Relaxed structures: MnCoS2

A uniaxial stress strained MnCoS2 along [0001]. Positive strain is tensile. Indices refer to the conventional cell of the ordered crystal (R-3m). The atoms and the rest of the lattice relaxed, so that the only stress is the imposed one.

MnCoS2 (R-3m), -2% uniaxial strain along [0001], spin-polarized, relaxed in PBEsol (VASP):
{"group": "R-3m", "cell": {"a": 3.442, "c": 15.657}, "sites": [["Co", "3a", 0, 0, 0], ["Mn", "3b", 0, 0, 0.5], ["S", "6c", 0, 0, 0.2581]]}

MnCoS2 (R-3m), -1% uniaxial strain along [0001], spin-polarized, relaxed in PBEsol (VASP):
{"group": "R-3m", "cell": {"a": 3.431, "c": 15.817}, "sites": [["Co", "3a", 0, 0, 0], ["Mn", "3b", 0, 0, 0.5], ["S", "6c", 0, 0, 0.2583]]}

MnCoS2 (R-3m), +1% uniaxial strain along [0001], spin-polarized, relaxed in PBEsol (VASP):
{"group": "R-3m", "cell": {"a": 3.41, "c": 16.136}, "sites": [["Co", "3a", 0, 0, 0], ["Mn", "3b", 0, 0, 0.5], ["S", "6c", 0, 0, 0.2585]]}

MnCoS2 (R-3m), +2% uniaxial strain along [0001], spin-polarized, relaxed in PBEsol (VASP):
{"group": "R-3m", "cell": {"a": 3.4, "c": 16.296}, "sites": [["Co", "3a", 0, 0, 0], ["Mn", "3b", 0, 0, 0.5], ["S", "6c", 0, 0, 0.2586]]}

MnCoS2 (R-3m), +2% uniaxial strain along [0001], other dimensions held, spin-polarized, relaxed in PBEsol (VASP):
{"group": "R-3m", "cell": {"a": 3.42, "c": 16.296}, "sites": [["Co", "3a", 0, 0, 0], ["Mn", "3b", 0, 0, 0.5], ["S", "6c", 0, 0, 0.2588]]}
